Cd3Pb3Se2Te4 (P3m1)

This crystal was built from Cd3Hg3Se2Te4 (P3m1; itself made from CdTe by substitution) by replacing Hg by Pb.

PBE: plane-wave DFT (VASP), gave the structure
PET-MAD-S 1.6: machine-learned potential, relaxed for itself

Computing times, on virtual CPUs of a shared server
Method | k-points | One run
PBE (VASP) | 6×6×1 | 3.6 min on 1 CPU
PET-MAD-S 1.6 | n/a | under 1 s on 1 CPU
One run is the wall time to compute the 12-atom cell from scratch, at fixed geometry with those k-points, plus any analysis of its bands, orbitals and charges, which differs between methods.

A machine-learned potential finds that this structure, once disturbed, distorts and gains at least 66 meV per atom. Spin-orbit coupling is left out of the properties listed below, though the crystal holds Pb and Te.

The crystal is trigonal (P3m1). Its primitive cell in fractional coordinates:
a, b, c = 4.628, 4.628, 25.572 Å; α, β, γ = 90°, 90°, 120°
Se 0.6667 0.3333 0.7114
Se 0.3333 0.6667 0.5394
Cd 0.6667 0.3333 0.819
Cd 0 0 0.5128
Cd 0.3333 0.6667 0.1657
Te 0 0 0.857
Te 0 0 0.3979
Te 0.6667 0.3333 0.2036
Te 0.3333 0.6667 0.0513
Pb 0 0 0.9905
Pb 0.3333 0.6667 0.6642
Pb 0.6667 0.3333 0.3372

Property | PBE | PET-MAD-S 1.6
Band gap (eV) | 0.60 | n/a
Formation energy (eV/atom) | −0.366 | −0.469
Volume per atom (Å³) | 39.53 | 38.40
Harmonic-mean electron mass (m_e) | 0.344 | n/a
Harmonic-mean hole mass (m_e) | 0.38 | n/a

In PBE the gap is direct; the valence edge is mainly Te p; the conduction edge is mainly Cd s and Te p.

At 0 K, PET-MAD-S 1.6 finds it unstable, with imaginary vibration at the zone centre (down to 28i cm⁻¹).